Crystal record: TiTaAl4 (Imma)

The starting structure is that of TiAl2 (I4_1/amd), with 1/2 of the Ti replaced by Ta in one ordered arrangement.

Structure relaxed by PBEsol in the program VASP. Relaxed separately: the machine-learned potential MACE-MPA-0.

Computing times, on virtual CPUs of a shared server
Method | k-points | One run
PBEsol (VASP) | 7×7×7 | 2.7 min on 4 CPUs
MACE-MPA-0 | n/a | under 1 s on 1 CPU
One run is the wall time to compute the 12-atom cell from scratch, at fixed geometry with those k-points, plus any analysis of its bands, orbitals and charges, which differs between methods.

The density of states is a broadened average over interpolated bands, and can be 20% or more from the value at the Fermi level itself.

The crystal is orthorhombic, Imma (No. 74), with a = 3.929 Å, b = 3.933 Å, c = 24.364 Å. Its sites are Al 4e (0, 1/4, 0.4619), 4e (0, 1/4, 0.6230), 4e (0, 1/4, 0.1236), 4e (0, 1/4, 0.2881); Ti 4e (0, 3/4, 0.0468); Ta 4e (0, 3/4, 0.2014).

At 0 K, MACE-MPA-0 finds no imaginary vibration in a supercell of 48 atoms.

Formation energy (eV/atom): PBEsol gives −0.333, MACE-MPA-0 gives −0.337
Volume per atom (Å³): PBEsol gives 15.69, MACE-MPA-0 gives 15.89
Bulk modulus (GPa): MACE-MPA-0 gives 141
Density of states within 0.4 eV of E_F (states/eV per atom): PBEsol gives 0.47

It has no band gap in PBEsol, and the states at the Fermi level are mainly Ti d and Ta d. The force field EAM has no result, as it relaxes the parent to another structure.